Crystal record: CaPdBi2O6 (R3)

This crystal was built from SrPdBi2O6 (R3) by replacing Sr by Ca.

Method
Structure relaxed by r2SCAN in our DFT code. Also run on that structure: the hybrid HSE06 (VASP). Relaxed separately: PBEsol (our DFT code) and the machine-learned potential SevenNet-l3i5.

Computing times, on virtual CPUs of a shared Intel Xeon server
Method | k-points | One run
r2SCAN (our DFT code) | 6×6×6 | 2.6 min on 1 CPU
PBEsol (our DFT code) | 6×6×6 | 76 s on 1 CPU
HSE06 (VASP) | 3×3×3 | not given
DSH (VASP) | 3×3×3 | not given
SevenNet-l3i5 | n/a | under 1 s on 1 CPU
PBEsol+DMFT (w2dynamics) | 8×8×8 | not given
One run is the wall time to compute the 10-atom cell from scratch, at fixed geometry with those k-points, plus any analysis of its bands, orbitals and charges, which differs between methods. One run of DSH (VASP) leaves out the run for its permittivity. DMFT's k-points and times are for primitive cells, which can have fewer atoms, and one run covers its bands and all the iterations of its loop.

Spin-orbit coupling is left out of the properties listed below, though the crystal holds Bi.

Structure
Trigonal, R3 (No. 146, hexagonal axes), with a = 5.800 Å, c = 14.461 Å
O 9b (0.0513, 0.6211, 0.2733), 9b (0.0723, 0.3271, 0.1158)
Ca 3a (0, 0, 0.0046)
Pd 3a (0, 0, 0.5197)
Bi 3a (0, 0, 0.2236), 3a (0, 0, 0.7302)

Ca has 6 O at 2.22 to 2.36 Å; Bi has 6 O at 2.33 to 2.49 Å; Pd has 6 O at 1.97 to 2.06 Å.

Stability
At 0 K, r2SCAN finds no imaginary vibration at the zone centre.

Properties
Property | Method and value
Band gap (eV) | r2SCAN gives 1.37, HSE06 gives 2.31, PBEsol gives 1.04
Formation energy (eV/atom) | r2SCAN gives −1.430, PBEsol gives −1.385, SevenNet-l3i5 gives −1.315
Volume per atom (Å³) | r2SCAN gives 14.04, PBEsol gives 13.83, SevenNet-l3i5 gives 14.71
Mean static permittivity | r2SCAN gives 40.7
Bulk modulus (GPa) | PBEsol gives 103, SevenNet-l3i5 gives 94
Harmonic-mean electron mass (m_e) | r2SCAN gives 0.980, PBEsol gives 0.930
Harmonic-mean hole mass (m_e) | r2SCAN gives 1.77, PBEsol gives 1.57
Long-wavelength refractive index | r2SCAN gives 2.60
Shear modulus (GPa) | PBEsol gives 37, SevenNet-l3i5 gives 30

In r2SCAN the gap is indirect; the valence edge is mainly O p; the conduction edge is mainly Pd d and O p. The hybrid DSH in the program VASP disagrees on the band gap, giving 2.91 eV. Dynamical mean-field theory (PBEsol+DMFT in w2dynamics; U = 5.2 eV and J = 0.7 eV on Pd d; a static U of 8 eV on O p) describes the paramagnet at 600 K. Such results depend on U and J, and a gap is typically 0.6 eV off. The paramagnet is an insulator, whose states are 18% Pd d just below the gap and 49% just above. It has a gap of about 1.9 eV and no large unscreened d moment.